Relaxed structures: LaYS3

Films of LaYS3 with (11-20) faces were cut to different thicknesses. Each has the bulk's composition, and bare surfaces. The in-plane lattice was held at the bulk's, and all atoms relaxed.

The (11-20) surface of LaYS3 (P3m1), 4.5 Å film, relaxed in PBEsol (VASP):
10
Lattice="6.871 0 0 0 7.7767 0 0 0 15.2449" pbc="T T F"
S 2.398 6.421 6.083
S 4.333 3.796 6.359
La 5.151 6.522 6.639
S 0.099 1.463 6.774
Y 1.761 3.832 7.04
Y 1.761 7.72 8.205
S 0.099 5.352 8.47
La 5.151 2.634 8.606
S 4.333 7.684 8.886
S 2.398 2.533 9.162

The (11-20) surface of LaYS3 (P3m1), 6.7 Å film, relaxed in PBEsol (VASP):
15
Lattice="6.871 0 0 0 7.7767 0 0 0 17.4898" pbc="T T F"
S 4.531 3.799 6.05
Y 1.987 3.717 6.508
S 2.179 6.29 6.47
La 5.036 6.469 6.621
S 0.17 1.397 6.791
Y 1.547 0.042 8.745
S 4.209 0.132 8.745
La 5.409 2.742 8.745
S 2.569 2.768 8.745
S 6.556 5.408 8.745
S 0.17 1.397 10.699
La 5.036 6.469 10.869
Y 1.987 3.717 10.982
S 2.179 6.29 11.019
S 4.531 3.799 11.44

The (11-20) surface of LaYS3 (P3m1), 9.0 Å film, relaxed in PBEsol (VASP):
20
Lattice="6.871 0 0 0 7.7767 0 0 0 19.7346" pbc="T T F"
S 2.246 6.358 6.139
S 4.3 3.661 6.349
La 5.042 6.267 6.418
S 0.282 1.652 6.743
Y 1.776 3.832 7.077
Y 1.768 0.034 8.292
S 4.463 0.065 8.469
S 6.754 5.282 8.54
La 5.294 2.703 8.781
S 2.431 2.548 9.224
S 2.431 6.437 10.51
La 5.294 6.592 10.954
S 6.754 1.394 11.195
S 4.463 3.953 11.265
Y 1.768 3.922 11.442
Y 1.776 7.72 12.657
S 0.282 5.541 12.992
La 5.042 2.379 13.316
S 4.3 7.55 13.386
S 2.246 2.47 13.596
